Relaxed structures: MoReS4

In MoReS4, every Re atom was replaced by Zr, Ta or W. Each began in the structure of MoReS4, and the atoms and the lattice relaxed within its symmetry.

MoZrS4 (P-6m2), held on the lattice of MoReS4, relaxed in PBE+D3(BJ) (VASP):
{"group": "P-6m2", "cell": {"a": 3.143, "c": 11.935}, "sites": [["Mo", "1a", 0, 0, 0], ["S", "2g", 0, 0, 0.3582], ["S", "2h", "1/3", "2/3", 0.1306], ["Zr", "1d", "1/3", "2/3", 0.5]]}
